Relaxed structures: Ti5Mn4Cu

Films of Ti5Mn4Cu with (110) faces were cut to different thicknesses. Each has the bulk's composition, and bare surfaces. The in-plane lattice was held at the bulk's, and all atoms relaxed.

The (110) surface of Ti5Mn4Cu (P4/mmm), 4.2 Å film, spin-polarized, relaxed in PBEsol:
20
Lattice="14.8221 0 0 0 4.1888 0 0 0 15.0945" pbc="T T F"
Ti 0 2.094 6.431
Ti 3.022 2.094 6.482
Ti 5.8 2.094 6.475
Ti 9.022 2.094 6.475
Ti 11.801 2.094 6.482
Mn 4.455 0 6.712
Cu 7.411 0 6.689
Mn 10.367 0 6.712
Mn 1.452 0 6.765
Mn 13.37 0 6.765
Mn 1.452 2.094 8.33
Mn 13.37 2.094 8.33
Mn 4.455 2.094 8.382
Cu 7.411 2.094 8.406
Mn 10.367 2.094 8.382
Ti 3.022 0 8.612
Ti 5.8 0 8.619
Ti 9.022 0 8.619
Ti 11.801 0 8.612
Ti 0 0 8.663

The (110) surface of Ti5Mn4Cu (P4/mmm), 4.2 Å film, spin-polarized, relaxed in r2SCAN (doubtful):
20
Lattice="15.1289 0 0 0 4.2577 0 0 0 15.0945" pbc="T T F"
Ti 0 2.129 6.277
Ti 3.111 2.129 6.304
Ti 12.018 2.129 6.304
Ti 6.044 2.129 6.368
Ti 9.085 2.129 6.368
Mn 1.537 0 6.699
Mn 4.579 0 6.699
Cu 7.564 0 6.69
Mn 10.55 0 6.699
Mn 13.592 0 6.699
Mn 1.537 2.129 8.395
Mn 4.579 2.129 8.395
Cu 7.564 2.129 8.405
Mn 10.55 2.129 8.395
Mn 13.592 2.129 8.395
Ti 6.044 0 8.727
Ti 9.085 0 8.727
Ti 0 0 8.817
Ti 3.111 0 8.79
Ti 12.018 0 8.79

The (110) surface of Ti5Mn4Cu (P4/mmm), 6.3 Å film, spin-polarized, relaxed in PBEsol (doubtful):
30
Lattice="14.8221 0 0 0 4.1888 0 0 0 17.189" pbc="T T F"
Ti 0 2.094 6.486
Ti 3.003 2.094 6.502
Ti 5.789 2.094 6.459
Ti 9.033 2.094 6.459
Ti 11.82 2.094 6.502
Mn 1.45 0 6.611
Mn 4.429 0 6.637
Cu 7.411 0 6.61
Mn 10.393 0 6.637
Mn 13.372 0 6.611
Ti 0 0 8.594
Ti 2.968 0 8.594
Ti 5.809 0 8.594
Ti 9.013 0 8.594
Ti 11.855 0 8.594
Mn 1.464 2.094 8.594
Mn 4.454 2.094 8.594
Cu 7.411 2.094 8.594
Mn 10.368 2.094 8.594
Mn 13.358 2.094 8.594
Mn 1.45 0 10.578
Mn 4.429 0 10.552
Cu 7.411 0 10.579
Mn 10.393 0 10.552
Mn 13.372 0 10.578
Ti 0 2.094 10.703
Ti 3.003 2.094 10.687
Ti 5.789 2.094 10.73
Ti 9.033 2.094 10.73
Ti 11.82 2.094 10.687

The (110) surface of Ti5Mn4Cu (P4/mmm), 6.3 Å film, spin-polarized, relaxed in r2SCAN (doubtful):
30
Lattice="15.1289 0 0 0 4.2577 0 0 0 17.189" pbc="T T F"
Ti 0 2.129 6.296
Ti 3.091 2.129 6.319
Ti 12.038 2.129 6.319
Ti 6.017 2.129 6.368
Ti 9.112 2.129 6.368
Mn 1.531 0 6.53
Mn 4.577 0 6.536
Cu 7.564 0 6.549
Mn 10.552 0 6.536
Mn 13.598 0 6.53
Ti 0 0 8.594
Ti 3.06 0 8.594
Ti 6.043 0 8.594
Ti 9.086 0 8.594
Ti 12.069 0 8.594
Mn 1.53 2.129 8.594
Mn 4.543 2.129 8.594
Cu 7.564 2.129 8.594
Mn 10.586 2.129 8.594
Mn 13.599 2.129 8.594
Cu 7.564 0 10.64
Mn 1.531 0 10.659
Mn 4.577 0 10.653
Mn 10.552 0 10.653
Mn 13.598 0 10.659
Ti 6.017 2.129 10.821
Ti 9.112 2.129 10.821
Ti 0 2.129 10.893
Ti 3.091 2.129 10.87
Ti 12.038 2.129 10.87

The (110) surface of Ti5Mn4Cu (P4/mmm), 8.4 Å film, spin-polarized, relaxed in PBEsol:
40
Lattice="14.8221 0 0 0 4.1888 0 0 0 19.2834" pbc="T T F"
Ti 2.987 2.094 6.548
Ti 5.756 2.094 6.455
Ti 9.066 2.094 6.455
Ti 11.835 2.094 6.548
Mn 1.442 0 6.646
Cu 7.411 0 6.602
Mn 13.38 0 6.646
Ti 0 2.094 6.553
Mn 4.4 0 6.661
Mn 10.422 0 6.661
Cu 7.411 2.094 8.439
Ti 0 0 8.65
Ti 2.969 0 8.624
Ti 5.82 0 8.586
Ti 9.002 0 8.586
Ti 11.854 0 8.624
Mn 1.48 2.094 8.557
Mn 4.486 2.094 8.566
Mn 10.336 2.094 8.566
Mn 13.342 2.094 8.557
Ti 0 2.094 10.634
Mn 1.48 0 10.726
Mn 4.486 0 10.718
Mn 10.336 0 10.718
Mn 13.342 0 10.726
Ti 2.969 2.094 10.659
Ti 5.82 2.094 10.697
Ti 9.002 2.094 10.697
Ti 11.854 2.094 10.659
Cu 7.411 0 10.845
Mn 1.442 2.094 12.637
Mn 4.4 2.094 12.623
Mn 10.422 2.094 12.623
Mn 13.38 2.094 12.637
Ti 0 0 12.73
Ti 2.987 0 12.736
Ti 11.835 0 12.736
Cu 7.411 2.094 12.681
Ti 5.756 0 12.829
Ti 9.066 0 12.829
